Relaxed structures: TiCo2Mn

One point defect at a time was put into TiCo2Mn: Ti vacancy; Ti-on-Mn antisite; Co-on-Mn antisite. The perfect cell has 32 atoms. Its lattice was held, and the atoms relaxed.

A neutral Ti vacancy in TiCo2Mn (Fm-3m), 32-atom cell, spin-polarized, relaxed in LDA (VASP):
{"group": "Fm-3m", "cell": {"a": 11.353}, "sites": [["Co", "32f", 0.1227, 0.1227, 0.3773], ["Co", "32f", 0.1242, 0.1242, 0.1242], ["Mn", "8c", 0.25, 0.25, 0.25], ["Mn", "24e", 0, 0, 0.2541], ["Ti", "4a", 0, 0, 0], ["Ti", "24d", 0, 0.25, 0.25]]}

A neutral Ti-on-Mn antisite in TiCo2Mn (Fm-3m), 32-atom cell, spin-polarized, relaxed in LDA (VASP):
{"group": "Fm-3m", "cell": {"a": 11.353}, "sites": [["Co", "32f", 0.1242, 0.1242, 0.1242], ["Co", "32f", 0.1254, 0.1254, 0.3746], ["Mn", "4b", 0, 0, 0.5], ["Mn", "24d", 0, 0.25, 0.25], ["Ti", "4a", 0, 0, 0], ["Ti", "8c", 0.25, 0.25, 0.25], ["Ti", "24e", 0, 0, 0.2551]]}

A neutral Co-on-Mn antisite in TiCo2Mn (Fm-3m), 32-atom cell, spin-polarized, relaxed in LDA (VASP):
{"group": "Fm-3m", "cell": {"a": 11.353}, "sites": [["Co", "4a", 0, 0, 0], ["Co", "32f", 0.1244, 0.1244, 0.3756], ["Co", "32f", 0.1266, 0.1266, 0.1266], ["Mn", "4b", 0, 0, 0.5], ["Mn", "24d", 0, 0.25, 0.25], ["Ti", "8c", 0.25, 0.25, 0.25], ["Ti", "24e", 0, 0, 0.2452]]}
